Crystal record: CrP2 (P6/mmm)

This crystal was derived from CrB2 (P6/mmm) by replacing B by P.

VASP relaxed the cell in PBEsol, with PBE PAW potentials (P, Cr_pv), a 520 eV cutoff, Gaussian smearing of 0.1 eV. A copy was also relaxed with the machine-learned potential PET-OMat-S.

Computing times, on virtual CPUs of a shared server
Method | k-points | One run
PBEsol (VASP) | 12×12×11 | not given
SCAN (GPAW) | 12×12×11 | 9.1 min on 2 CPUs
PET-OMat-S | n/a | under 1 s on 1 CPU
One run is the wall time to compute the 3-atom cell from scratch, at fixed geometry with those k-points, plus any analysis of its bands, orbitals and charges, which differs between methods.

The cell's proportions changed by 64% as it relaxed. A machine-learned potential finds that this structure, once disturbed, distorts and gains at least 557 meV per atom. The formation energy's elemental references include orthorhombic P. The plasma energy is the unscreened one, from the bands' slopes on the Fermi surface, which was sampled on a fine grid of its own, and not on the k-mesh. It is not the plasmon's energy, which is shifted by transitions between bands. Among metals that have been measured, Drude fits to optical data mostly come within 10% of such values for simple and noble metals. They are up to about 40% lower for transition metals and their compounds, and lower still for strongly correlated ones. The mean over directions is a root mean square. Bulk CrP2 was computed with parallel spins. At its relaxed geometry under PBEsol, the lower of two antiparallel starts ends about 35 meV per magnetic atom lower, so the moment, gap and stability given are not the ground state's.

The crystal is hexagonal, P6/mmm (No. 191), with a = 4.166 Å, c = 2.502 Å. Its sites are P 2d (1/3, 2/3, 1/2); Cr 1a (0, 0, 0).

At 0 K, PBEsol finds it unstable against strain. In PBEsol it is unstable against its elements.

Method | Formation energy (eV/atom) | Spin moment per atom (μB) | Volume per atom (Å³) | Drude plasma energy (mean over directions), in eV
PBEsol | 0.408 | 0.68 | 12.53 | 7.80
PET-OMat-S | 0.457 | n/a | 13.29 | n/a

It has no band gap in PBEsol, and the states at the Fermi level are mainly Cr d. SCAN in the program GPAW disagrees on the spin moment per atom, giving 0.96 μB. Local-orbital PBE in the program CP2K has no result, as it failed a test of convergence.